Relaxed structures: Ta2NbSi6

Shear strain was applied to Ta2NbSi6 between [100] and [001]. The strain is the decrease of the right angle between them, in hundredths of a radian. Indices refer to the conventional cell of the ordered crystal (C222). On the hexagonal axes of the simpler crystal in which Nb and Ta aren't told apart, [001] is of the type <0001> and [100] is of the type <11-20>. Only the atoms relaxed in the strained cells.

Ta2NbSi6 (C222), +2.25% shear strain between [100] and [001], relaxed in PBE (GPAW):
{"group": "C2", "cell": {"a": 4.81, "b": 8.335, "c": 6.607, "beta": 91.29}, "sites": [["Nb", "2a", 0, 0.501, 0], ["Si", "2a", 0, 0.1607, 0], ["Si", "2a", 0, 0.8422, 0], ["Si", "4c", 0.2369, 0.9203, 0.667], ["Si", "4c", 0.2414, 0.0784, 0.3324], ["Ta", "4c", 0.2479, 0.2494, 0.6655]]}

Ta2NbSi6 (C222), +4.5% shear strain between [100] and [001], relaxed in PBE (GPAW):
{"group": "C2", "cell": {"a": 4.811, "b": 8.335, "c": 6.608, "beta": 92.58}, "sites": [["Nb", "2a", 0, 0.502, 0], ["Si", "2a", 0, 0.1621, 0], ["Si", "2a", 0, 0.8437, 0], ["Si", "4c", 0.2349, 0.9196, 0.6666], ["Si", "4c", 0.2437, 0.0778, 0.3322], ["Ta", "4c", 0.2458, 0.2487, 0.6655]]}

Ta2NbSi6 (C222), +6.75% shear strain between [100] and [001], relaxed in PBE (GPAW):
{"group": "C2", "cell": {"a": 4.812, "b": 8.335, "c": 6.61, "beta": 93.87}, "sites": [["Nb", "2a", 0, 0.5031, 0], ["Si", "2a", 0, 0.1637, 0], ["Si", "2a", 0, 0.8453, 0], ["Si", "4c", 0.2331, 0.9188, 0.6661], ["Si", "4c", 0.246, 0.0772, 0.332], ["Ta", "4c", 0.2437, 0.248, 0.6657]]}
